Relaxed structures: VNi2

The outermost plane of Ni on both faces of a (001) film of VNi2 was replaced by Ag or Pt. The film has 6 atoms in its cell. They relaxed, at the in-plane lattice that an earlier step gave it.

A (001) film of VNi2, about 8 Å thick, relaxed in PBE (CP2K):
6
Lattice="3.518 0 0 0 2.4972 0 0 0 19.2733" pbc="T T F"
Ni 0 0 6.445
V 1.759 1.249 7.729
Ni 0 0 9.018
Ni 1.759 1.249 10.255
V 0 0 11.544
Ni 1.759 1.249 12.828

A (001) film of VNi2, about 8 Å thick, with Ag for the outermost Ni, relaxed in PBE (CP2K):
6
Lattice="3.518 0 0 0 2.4972 0 0 0 19.1533" pbc="T T F"
Ag 0 0 5.833
V 1.759 1.249 7.691
Ni 0 0 8.942
Ni 1.759 1.249 10.211
V 0 0 11.462
Ag 1.759 1.249 13.32

A (001) film of VNi2, about 8 Å thick, with Pt for the outermost Ni, relaxed in PBE (CP2K):
6
Lattice="3.518 0 0 0 2.4972 0 0 0 19.1533" pbc="T T F"
Pt 0 0 6.232
V 1.759 1.249 7.682
Ni 0 0 8.978
Ni 1.759 1.249 10.175
V 0 0 11.471
Pt 1.759 1.249 12.922
